Triclinic AuAsTe from first principles

The starting structure is a calculated one from the Alexandria database (agm002069363).

Method
Structure relaxed by PBEsol in our DFT code.

Computing times, on virtual CPUs of a shared AMD EPYC server
Method | k-points | One run
PBEsol (our DFT code) | 9×7×6 | 86 s on 1 CPU
MS-PBEl (VASP) | 9×7×6 | not given
HSE06 (our DFT code) | 9×7×6 | 3 min on 8 CPUs
One run is the wall time to compute the 6-atom cell from scratch, at fixed geometry with those k-points, plus any analysis of its bands, orbitals and charges, which differs between methods.

The density of states is a broadened average over interpolated bands, and can be 20% or more from the value at the Fermi level itself.

Structure
The crystal is triclinic (P-1). Its primitive cell in extended XYZ format, in Å:
6
Lattice="4.0795 0.1772 -0.1242 -1.1675 5.7793 -0.4985 -0.6741 -2.0829 6.2846" pbc="T T T"
As 0.51 3.792 4.448
As 1.727 0.082 1.214
Te 0.571 3.162 1.095
Te 1.667 0.712 4.567
Au -0.368 0.39 2.801
Au 2.606 3.483 2.861

Stability
At 0 K, PBEsol finds no imaginary vibration at the zone centre.

Properties
Property | PBEsol
Formation energy (eV/atom) | 0.007
Volume per atom (Å³) | 24.08
Bulk modulus (GPa) | 47
Density of states at E_F (states/eV per atom) | 0.33
Shear modulus (GPa) | 16
Debye temperature from elasticity (K) | 153
Highest phonon at Γ (cm⁻¹) | 203

It has no band gap in PBEsol. It has none in HSE06 either. r2SCAN in the program VASP has no result, as it relaxes the parent to another structure. r2SCAN in our DFT code has no result, as it relaxes the parent to another structure.